Relaxed structures: SrCaTi2O6

Shear strain was applied to SrCaTi2O6 between [100] and [001]. The strain is the decrease of the right angle between them, in hundredths of a radian. Only the atoms relaxed in the strained cells.

SrCaTi2O6 (I-42m), relaxed in PBEsol:
{"group": "I-42m", "cell": {"a": 5.405, "c": 7.805}, "sites": [["Ca", "2a", 0, 0, 0], ["O", "4c", 0, 0.5, 0], ["O", "8i", 0.2019, 0.2019, 0.7601], ["Sr", "2b", 0, 0, 0.5], ["Ti", "4d", 0, 0.5, 0.25]]}

SrCaTi2O6 (I-42m), +1.5% shear strain between [100] and [001], relaxed in PBEsol:
{"group": "C2", "cell": {"a": 9.427, "b": 5.405, "c": 5.405, "beta": 124.12}, "sites": [["Ca", "2a", 0, 0.9859, 0], ["O", "2a", 0, 0.535, 0], ["O", "2b", 0, 0.9834, 0.5], ["O", "4c", 0.2289, 0.2072, 0.431], ["O", "4c", 0.249, 0.3005, 0.9537], ["Sr", "2b", 0, 0.4964, 0.5], ["Ti", "4c", 0.2496, 0.492, 0.2479]]}

SrCaTi2O6 (I-42m), +3% shear strain between [100] and [001], relaxed in PBEsol:
{"group": "C2", "cell": {"a": 9.361, "b": 5.405, "c": 5.406, "beta": 123.54}, "sites": [["Ca", "2a", 0, 0.987, 0], ["O", "2a", 0, 0.5367, 0], ["O", "2b", 0, 0.9808, 0.5], ["O", "4c", 0.2278, 0.2079, 0.4304], ["O", "4c", 0.2477, 0.3008, 0.9525], ["Sr", "2b", 0, 0.4952, 0.5], ["Ti", "4c", 0.2495, 0.4914, 0.2476]]}

SrCaTi2O6 (I-42m), +4.5% shear strain between [100] and [001], relaxed in PBEsol (doubtful):
{"group": "C2", "cell": {"a": 9.294, "b": 5.405, "c": 5.407, "beta": 122.95}, "sites": [["Ca", "2a", 0, 0.9878, 0], ["O", "2a", 0, 0.5387, 0], ["O", "2b", 0, 0.9782, 0.5], ["O", "4c", 0.2265, 0.2085, 0.4295], ["O", "4c", 0.2464, 0.3012, 0.9511], ["Sr", "2b", 0, 0.4942, 0.5], ["Ti", "4c", 0.2494, 0.4909, 0.2473]]}
